Relaxed structures: Mg3ZnO4

Biaxial strain was applied to Mg3ZnO4 in the (0001) plane. Positive strain is tensile. Indices refer to the conventional cell of the ordered crystal (R-3m). On the cubic axes of the simpler crystal in which Mg and Zn aren't told apart, (0001) is of the type {111}. The atoms and the rest of the lattice relaxed, so that the only stress is the imposed one.

Mg3ZnO4 (R-3m), -1% biaxial strain in the (0001) plane, relaxed in PBE (VASP):
{"group": "R-3m", "cell": {"a": 2.992, "c": 29.683}, "sites": [["Mg", "3b", 0, 0, 0.5], ["Mg", "6c", 0, 0, 0.2494], ["O", "6c", 0, 0, 0.1253], ["O", "6c", 0, 0, 0.3769], ["Zn", "3a", 0, 0, 0]]}

Mg3ZnO4 (R-3m), -2% biaxial strain in the (0001) plane, relaxed in PBE (VASP):
{"group": "R-3m", "cell": {"a": 2.961, "c": 29.818}, "sites": [["Mg", "3b", 0, 0, 0.5], ["Mg", "6c", 0, 0, 0.2493], ["O", "6c", 0, 0, 0.1254], ["O", "6c", 0, 0, 0.377], ["Zn", "3a", 0, 0, 0]]}

Mg3ZnO4 (R-3m), -3% biaxial strain in the (0001) plane, relaxed in PBE (VASP):
{"group": "R-3m", "cell": {"a": 2.931, "c": 29.955}, "sites": [["Mg", "3b", 0, 0, 0.5], ["Mg", "6c", 0, 0, 0.2492], ["O", "6c", 0, 0, 0.1254], ["O", "6c", 0, 0, 0.3771], ["Zn", "3a", 0, 0, 0]]}

Mg3ZnO4 (R-3m), -3% biaxial strain in the (0001) plane, other dimensions held, relaxed in PBE (VASP):
{"group": "R-3m", "cell": {"a": 2.931, "c": 29.548}, "sites": [["Mg", "3b", 0, 0, 0.5], ["Mg", "6c", 0, 0, 0.2493], ["O", "6c", 0, 0, 0.1254], ["O", "6c", 0, 0, 0.3771], ["Zn", "3a", 0, 0, 0]]}
